Relaxed structures: Sc3AlC

The amount of Ga in Sc3AlC was varied, by putting it in place of one Al atom in cells of 40 and 20 atoms. In each cell the atoms and the lattice relaxed.

Sc3AlC (Pm-3m), relaxed in revTPSS (VASP):
{"group": "Pm-3m", "cell": {"a": 4.498}, "sites": [["Al", "1a", 0, 0, 0], ["C", "1b", 0.5, 0.5, 0.5], ["Sc", "3c", 0, 0.5, 0.5]]}

Ga substituting for Al in Sc3AlC (Pm-3m), 12.5% Ga, relaxed in PBEsol (VASP):
{"group": "Pm-3m", "cell": {"a": 8.934}, "sites": [["Al", "1b", 0.5, 0.5, 0.5], ["Al", "3c", 0, 0.5, 0.5], ["Al", "3d", 0, 0, 0.5], ["C", "8g", 0.2499, 0.2499, 0.2499], ["Ga", "1a", 0, 0, 0], ["Sc", "12i", 0, 0.249, 0.249], ["Sc", "12j", 0.2497, 0.2497, 0.5]]}

Ga substituting for Al in Sc3AlC (Pm-3m), 25% Ga, relaxed in PBEsol (VASP):
{"group": "Im-3m", "cell": {"a": 8.925}, "sites": [["Al", "6b", 0, 0, 0.5], ["C", "8c", 0.25, 0.25, 0.25], ["Ga", "2a", 0, 0, 0], ["Sc", "24h", 0, 0.2493, 0.2493]]}

Ga substituting for Al in Sc3AlC (Pm-3m), 25% Ga, relaxed in revTPSS (VASP):
{"group": "Im-3m", "cell": {"a": 8.978}, "sites": [["Al", "6b", 0, 0, 0.5], ["C", "8c", 0.25, 0.25, 0.25], ["Ga", "2a", 0, 0, 0], ["Sc", "24h", 0, 0.2493, 0.2493]]}
